Relaxed structures: SnSi2Ge3

One point defect at a time was put into SnSi2Ge3: Sn vacancy (site 1 of 2); Si-on-Sn antisite (site 1 of 2). The perfect cell has 36 atoms. Its lattice was held, and the atoms relaxed.

A neutral Sn vacancy (site 1 of 2) in SnSi2Ge3 (P3m1), 36-atom cell, relaxed in PBE (GPAW):
{"group": "P31m", "cell": {"a": 7.08, "c": 20.316}, "sites": [["Ge", "1a", 0, 0, 0.0124], ["Ge", "1a", 0, 0, 0.3393], ["Ge", "1a", 0, 0, 0.6531], ["Ge", "2b", "1/3", "2/3", 0.0003], ["Ge", "2b", "1/3", "2/3", 0.3298], ["Ge", "2b", "1/3", "2/3", 0.6549], ["Ge", "3c", 0, 0.2431, 0.1727], ["Ge", "3c", 0, 0.3308, 0.8437], ["Ge", "3c", 0, 0.336, 0.4938], ["Si", "1a", 0, 0, 0.4592], ["Si", "2b", "1/3", "2/3", 0.4528], ["Si", "3c", 0, 0.3233, 0.2929], ["Si", "3c", 0, 0.327, 0.9646], ["Si", "3c", 0, 0.3351, 0.6157], ["Sn", "1a", 0, 0, 0.7863], ["Sn", "2b", "1/3", "2/3", 0.1345], ["Sn", "2b", "1/3", "2/3", 0.7883]]}

A neutral Si-on-Sn antisite (site 1 of 2) in SnSi2Ge3 (P3m1), 36-atom cell, relaxed in PBE (GPAW):
{"group": "P31m", "cell": {"a": 7.08, "c": 20.316}, "sites": [["Ge", "1a", 0, 0, 0.0057], ["Ge", "1a", 0, 0, 0.3377], ["Ge", "1a", 0, 0, 0.6534], ["Ge", "2b", "1/3", "2/3", 0.3339], ["Ge", "2b", "1/3", "2/3", 0.6557], ["Ge", "2b", "1/3", "2/3", 0.997], ["Ge", "3c", 0, 0.3116, 0.1758], ["Ge", "3c", 0, 0.3299, 0.8413], ["Ge", "3c", 0, 0.3347, 0.4951], ["Si", "1a", 0, 0, 0.1296], ["Si", "1a", 0, 0, 0.4583], ["Si", "2b", "1/3", "2/3", 0.4557], ["Si", "3c", 0, 0.3291, 0.2963], ["Si", "3c", 0, 0.3302, 0.9616], ["Si", "3c", 0, 0.3348, 0.6165], ["Sn", "1a", 0, 0, 0.7859], ["Sn", "2b", "1/3", "2/3", 0.1286], ["Sn", "2b", "1/3", "2/3", 0.7889]]}
